Relaxed structures: Pb3SnSe2Te2

Superlattices of Pb3SnSe2Te2 and Pb3SnS2Te2 were built with (100) interfaces. Each has n planes of Se and then n of S, and n was varied. Indices refer to the conventional cell of the ordered crystal (Cm). Each stands free: its atoms and lattice relaxed, so the two kinds of layer share one in-plane lattice. The two pure crystals are given unstrained, in the same structure.

Pb3SnSe2Te2 (Cm), relaxed in r2SCAN (VASP):
{"group": "Cm", "cell": {"a": 14.875, "b": 4.465, "c": 7.744, "beta": 99.36}, "sites": [["Pb", "2a", 0.1183, 0.5, 0.8633], ["Pb", "2a", 0.1261, 0, 0.3697], ["Pb", "2a", 0.3797, 0.5, 0.5961], ["Se", "2a", 0.0096, 0.5, 0.5092], ["Se", "2a", 0.25, 0.5, 0.255], ["Sn", "2a", 0.3647, 0, 0.1315], ["Te", "2a", 0.2592, 0, 0.7638], ["Te", "2a", 0.4925, 0.5, 0.0113]]}

Pb3SnSe2Te2 (Cm), relaxed in PBEsol (VASP):
{"group": "Cm", "cell": {"a": 14.655, "b": 4.408, "c": 7.609, "beta": 99.77}, "sites": [["Pb", "2a", 0.121, 0.5, 0.871], ["Pb", "2a", 0.1271, 0, 0.3738], ["Pb", "2a", 0.3804, 0.5, 0.6008], ["Se", "2a", 0.0072, 0.5, 0.4997], ["Se", "2a", 0.2476, 0.5, 0.2465], ["Sn", "2a", 0.3678, 0, 0.1428], ["Te", "2a", 0.2585, 0, 0.7601], ["Te", "2a", 0.4903, 0.5, 0.0054]]}

Pb3SnSeSTe2 (Cm), 1 + 1 superlattice, relaxed in PBEsol (VASP):
{"group": "Cm", "cell": {"a": 14.574, "b": 4.369, "c": 7.529, "beta": 99.42}, "sites": [["Pb", "2a", 0.1189, 0.5, 0.8605], ["Pb", "2a", 0.1224, 0, 0.3792], ["Pb", "2a", 0.3849, 0.5, 0.5941], ["S", "2a", 0.0091, 0.5, 0.5048], ["Se", "2a", 0.2447, 0.5, 0.2482], ["Sn", "2a", 0.3662, 0, 0.1454], ["Te", "2a", 0.2629, 0, 0.7611], ["Te", "2a", 0.4908, 0.5, 0.0067]]}

Pb3SnSeSTe2 (Pm), 2 + 2 superlattice, relaxed in PBEsol (VASP):
{"group": "Pm", "cell": {"a": 7.532, "b": 4.37, "c": 14.58, "beta": 99.36}, "sites": [["Pb", "1a", 0.1287, 0, 0.3803], ["Pb", "1a", 0.4049, 0, 0.1123], ["Pb", "1a", 0.6259, 0, 0.8723], ["Pb", "1b", 0.1383, 0.5, 0.8815], ["Pb", "1b", 0.4103, 0.5, 0.6238], ["Pb", "1b", 0.6284, 0.5, 0.3746], ["S", "1b", 0.493, 0.5, 0.9857], ["S", "1b", 0.749, 0.5, 0.7534], ["Se", "1a", 0.4971, 0, 0.4922], ["Se", "1a", 0.752, 0, 0.2519], ["Sn", "1a", 0.8519, 0, 0.64], ["Sn", "1b", 0.858, 0.5, 0.1329], ["Te", "1a", 0.2373, 0, 0.7404], ["Te", "1a", 0.9925, 0, 0.0086], ["Te", "1b", 0.2397, 0.5, 0.2367], ["Te", "1b", 0.9933, 0.5, 0.5132]]}

Pb3SnS2Te2 (Cm), relaxed in PBEsol (VASP):
{"group": "Cm", "cell": {"a": 14.529, "b": 4.329, "c": 7.42, "beta": 98.91}, "sites": [["Pb", "2a", 0.119, 0.5, 0.8674], ["Pb", "2a", 0.1262, 0, 0.3732], ["Pb", "2a", 0.3852, 0.5, 0.5863], ["S", "2a", 0.0147, 0.5, 0.5087], ["S", "2a", 0.2457, 0.5, 0.2483], ["Sn", "2a", 0.3591, 0, 0.1492], ["Te", "2a", 0.2635, 0, 0.7601], ["Te", "2a", 0.4867, 0.5, 0.0068]]}
